Computed properties of ZrNb3MoN5 (Imm2)

This crystal was modelled from TiNb3CrN5 (Imm2; itself made from NbN by substitution) by replacing Ti by Zr, then replacing Cr by Mo.

VASP relaxed the cell in PBEsol, with PBE PAW potentials (N, Zr_sv, Nb_sv, Mo_sv), a 520 eV cutoff, Gaussian smearing of 0.1 eV. A copy was also relaxed with the machine-learned potential PET-OMat-S.

Computing times, on virtual CPUs of a shared AMD EPYC server
Method | k-points | One run
PBEsol (VASP) | 9×9×9 | not given
r2SCAN (Quantum ESPRESSO) | 9×9×9 | 13 min on 16 CPUs
TM (VASP) | 9×9×9 | not given
PET-OMat-S | n/a | 1.1 s on 1 CPU
One run is the wall time to compute the 10-atom cell from scratch, at fixed geometry with those k-points, plus any analysis of its bands, orbitals and charges, which differs between methods.

A machine-learned potential finds that this structure, once disturbed, distorts and gains at least 32 meV per atom. The density of states is a broadened average over interpolated bands, and can be 20% or more from the value at the Fermi level itself.

The crystal is orthorhombic (Imm2). Its primitive cell in POSCAR format:
ZrNb3MoN5
1.0
-3.0884 0 0
0 4.3451 0
1.5442 -2.1725 -7.9463
N Zr Mo Nb
5 1 1 3
Direct
0.999 0.999 0.9981
0.6085 0.6085 0.217
0.1906 0.1906 0.3811
0.8032 0.8032 0.6063
0.3961 0.3961 0.7922
0.4015 0.9015 0.8029
0.213 0.713 0.426
0.0058 0.5058 0.0117
0.5932 0.0932 0.1864
0.7891 0.2891 0.5783

At 0 K, PET-OMat-S finds it unstable, with imaginary vibration at the zone centre (down to 170i cm⁻¹).

Formation energy (eV/atom): PBEsol gives −1.197, PET-OMat-S gives −0.977
Volume per atom (Å³): PBEsol gives 10.66, PET-OMat-S gives 11.11
Density of states at E_F (states/eV per atom): PBEsol gives 0.34

It has no band gap in PBEsol, and the states at the Fermi level are mainly Nb d and Mo d.